Magnetic moments of AgMnF5 (Immm)

The starting structure is that of LiFeF5 (C2/c), with Fe replaced by Mn, and Li replaced by Ag.

VASP relaxed the atoms and the lattice in PBE+U, with PBE PAW potentials (F, Mn_pv, Ag), a 520 eV cutoff, Gaussian smearing of 0.05 eV, U = 3.9 eV on Mn d and 5×5×3 k-points along the computed cell's own vectors. r2SCAN was run once at that geometry, with no U, from the same starting spins. The spins are collinear and spin–orbit coupling is left out, so no moment has an orbital part. An atom's moment is the part within a sphere round it, so the atoms' moments needn't add up to the cell's. In a test, such moments on V to Ni lay typically 0.2 to 0.4 μB from measured ordered moments. In a test, a search of spin orders like the one below ended with antiparallel spins for three in four known antiferromagnets, and with parallel ones for seven in eight ferromagnets.

Computing times, on virtual CPUs of a shared Intel Xeon server
Method | k-points | Work | Runs | Total CPU time
PBE+U (VASP) | 5×5×3 | 1 cell of 14 atoms, relaxed | 8 | 9.6 h
r2SCAN (VASP) | 5×5×3 | 1 cell of 14 atoms, fixed geometry | 1 | 45 min
A total includes any relaxation, mostly from another method's geometry, and further runs for band edges, spin states, other properties or references, whose cells and meshes can differ.

The atoms moved far, or the cell changed much in shape, as it relaxed. So its bonds may not be those of the starting structure. In a metal, r2SCAN tends to overstate moments. The PBE+U formation energy is against the pure elements, each relaxed by the same method but with no U on Mn. It includes the fitted corrections of Wang et al. (2021) that the Materials Project uses: −0.462 eV for each F and −1.668 eV for each Mn. In a test on known compounds, such values lay typically 0.05 eV per atom from measured enthalpies, and over 0.18 in one case of ten. It doesn't show whether the crystal is stable against other compounds.

The crystal is orthorhombic (Immm). Its 14-atom cell in fractional coordinates:
a, b, c = 5.574, 5.574, 7.83 Å; α, β, γ = 110.56°, 110.56°, 73.15°
F 0.2333 0.2333 0.1166
F 0.2816 0.7184 0.5
F 0.2333 0.2333 0.6166
F 0 0 0.25
F 0.2816 0.7184 0
F 0.7184 0.2816 0
F 0 0 0.75
F 0.7667 0.7667 0.3834
F 0.7184 0.2816 0.5
F 0.7667 0.7667 0.8834
Mn 0 0 0
Mn 0 0 0.5
Ag 0.5 0.5 0.25
Ag 0.5 0.5 0.75

Spin moments in μB, in the same order of atoms:
PBE+U: −0.05 −0.06 −0.05 −0.02 −0.06 −0.06 −0.02 −0.05 −0.06 −0.05 3.54 3.54 −0.38 −0.38
r2SCAN: −0.02 −0.02 −0.02 0.01 −0.02 −0.02 0.01 −0.02 −0.02 −0.02 3.33 3.33 −0.35 −0.35

Net spin moment of the 14-atom cell: PBE+U gives 6.00 μB, r2SCAN gives 6.00 μB
Formation energy: PBE+U gives −2.209 eV/atom
Volume: PBE+U gives 14.96 Å³ per atom

In PBE+U the state given has antiparallel spins that don't cancel, and no gap or one of under 0.1 eV. Its spins started with sizes of 5 μB on Mn. The crystal was first relaxed from a start with parallel spins, and two other patterns of signs were then tried at that geometry. The first state is the one given. The nearest other had antiparallel spins that cancel, and lay 28 meV per atom of Mn above it. An order that wasn't tried may lie lower. The relaxation kept the symmetry of the atoms and their starting spins. Any distortions of under 0.02 Å were then averaged out. The crystal started in the space group C2/c and ended in Immm.